Relaxed structures: ZrGe

In ZrGe, a fraction x of the Zr atoms was replaced by Hf. Every composition used one cell of 8 atoms with 4 of these sites, and the atoms and the lattice relaxed.

ZrGe (P21/m), relaxed in r2SCAN:
{"group": "P2_1/m", "cell": {"a": 3.826, "b": 3.871, "c": 5.416, "beta": 110.65}, "sites": [["Ge", "2e", 0.4122, 0.75, 0.824], ["Zr", "2e", 0.1419, 0.75, 0.2844]]}

ZrGe (P21/m), relaxed in PBEsol:
{"group": "P2_1/m", "cell": {"a": 3.783, "b": 3.845, "c": 5.372, "beta": 110.59}, "sites": [["Ge", "2e", 0.4128, 0.75, 0.8251], ["Zr", "2e", 0.1423, 0.75, 0.2853]]}

ZrGe (P21/m), relaxed in HSE06:
{"group": "P2_1/m", "cell": {"a": 3.808, "b": 3.856, "c": 5.402, "beta": 110.62}, "sites": [["Ge", "2e", 0.4122, 0.25, 0.8253], ["Zr", "2e", 0.1432, 0.25, 0.2861]]}

HfZr3Ge4 (Cm), relaxed in PBEsol:
{"group": "Cm", "cell": {"a": 7.534, "b": 7.687, "c": 5.358, "beta": 110.56}, "sites": [["Ge", "2a", 0.3311, 0.5, 0.8227], ["Ge", "2a", 0.3314, 0, 0.826], ["Ge", "4b", 0.4188, 0.2502, 0.1757], ["Hf", "2a", 0.1959, 0.5, 0.2847], ["Zr", "2a", 0.1964, 0, 0.2861], ["Zr", "4b", 0.0538, 0.2503, 0.7146]]}

HfZrGe2 (Pm), relaxed in r2SCAN:
{"group": "Pm", "cell": {"a": 3.788, "b": 3.864, "c": 5.381, "beta": 110.58}, "sites": [["Ge", "1a", 0.5887, 0, 0.1775], ["Ge", "1b", 0.4112, 0.5, 0.8223], ["Hf", "1a", 0.858, 0, 0.7156], ["Zr", "1b", 0.1421, 0.5, 0.2846]]}

HfZrGe2 (Pm), relaxed in PBEsol:
{"group": "Pm", "cell": {"a": 3.751, "b": 3.842, "c": 5.343, "beta": 110.51}, "sites": [["Ge", "1a", 0.588, 0, 0.1763], ["Ge", "1b", 0.412, 0.5, 0.8236], ["Hf", "1a", 0.8576, 0, 0.7146], ["Zr", "1b", 0.1425, 0.5, 0.2855]]}

HfZrGe2 (Pm), relaxed in HSE06:
{"group": "Pm", "cell": {"a": 3.777, "b": 3.862, "c": 5.374, "beta": 110.55}, "sites": [["Ge", "1a", 0.4119, 0, 0.8243], ["Ge", "1b", 0.5881, 0.5, 0.1758], ["Hf", "1b", 0.8568, 0.5, 0.7136], ["Zr", "1a", 0.1432, 0, 0.2862]]}

Hf3ZrGe4 (Cm), relaxed in PBEsol:
{"group": "Cm", "cell": {"a": 7.467, "b": 7.681, "c": 5.329, "beta": 110.48}, "sites": [["Ge", "2a", 0.1691, 0, 0.1755], ["Ge", "2a", 0.1692, 0.5, 0.1785], ["Ge", "4b", 0.0808, 0.2502, 0.8231], ["Hf", "2a", 0.3039, 0.5, 0.7149], ["Hf", "4b", 0.4463, 0.2504, 0.2857], ["Zr", "2a", 0.3035, 0, 0.7137]]}

HfGe (P21/m), relaxed in r2SCAN:
{"group": "P2_1/m", "cell": {"a": 3.751, "b": 3.857, "c": 5.348, "beta": 110.49}, "sites": [["Ge", "2e", 0.4103, 0.75, 0.8209], ["Hf", "2e", 0.1424, 0.75, 0.2849]]}

HfGe (P21/m), relaxed in PBEsol:
{"group": "P2_1/m", "cell": {"a": 3.717, "b": 3.84, "c": 5.315, "beta": 110.43}, "sites": [["Ge", "2e", 0.4111, 0.75, 0.8224], ["Hf", "2e", 0.1428, 0.75, 0.2859]]}

HfGe (P21/m), relaxed in HSE06:
{"group": "P2_1/m", "cell": {"a": 3.747, "b": 3.864, "c": 5.35, "beta": 110.48}, "sites": [["Ge", "2e", 0.4117, 0.25, 0.8233], ["Hf", "2e", 0.1432, 0.25, 0.2868]]}
